In4Al3GaN8 (Pm)

This crystal was derived from InGaN2 (Pm; itself made from GaN by substitution) by replacing 75% of the Ga by Al in an ordered pattern.

How was it computed?
The geometry is from PBE (VASP, 520 eV cutoff) under symmetry constraints. Single-point runs followed with the hybrid HSE06@PBE (GPAW). Values from the machine-learned potential SevenNet-0 follow a separate relaxation.

Computing times, on virtual CPUs of a shared server
Method | k-points | One run
PBE (VASP) | 5×8×3 | not given
r2SCAN+rVV10 (VASP) | 5×8×3 | not given
HSE06@PBE (GPAW) | 3×4×2 | 7.2 min on 4 CPUs
SevenNet-0 | n/a | under 1 s on 1 CPU
One run is the wall time to compute the 16-atom cell from scratch, at fixed geometry with those k-points, plus any analysis of its bands, orbitals and charges, which differs between methods.

Where are the atoms?
The crystal is monoclinic (Pm). Its primitive cell in POSCAR format:
In4Al3GaN8
1.0
5.8415 0 0.0096
0 3.3488 0
0.0181 0 10.9215
N Al Ga In
8 3 1 4
Direct
0.1703 0 0.4135
0.3078 0.5 0.1754
0.1939 0 0.9404
0.3382 0.5 0.7015
0.6697 0.5 0.4414
0.8594 0 0.1867
0.6323 0.5 0.9302
0.8286 0 0.7125
0.1668 0 0.2372
0.3306 0.5 0.9971
0.6599 0.5 0.7574
0.1739 0 0.7604
0.3285 0.5 0.5004
0.6616 0.5 0.2457
0.8458 0 0.5087
0.8328 0 0.9913

What does the calculation predict?
Method | Band gap (eV) | Formation energy (eV/atom) | Volume per atom (Å³) | Bulk modulus (GPa)
PBE | 0.73 | −0.452 | 13.35 | n/a
HSE06@PBE | 1.75 | n/a | n/a | n/a
SevenNet-0 | n/a | −0.497 | 13.36 | 158

In PBE the gap is direct; the valence edge is mainly N p; the conduction edge is mainly N s and In s. Local-orbital LDA in the program SIESTA disagrees on the formation energy, giving −0.921 eV/atom.

What is known of its stability?
At 0 K, SevenNet-0 finds no imaginary vibration in a supercell of 32 atoms.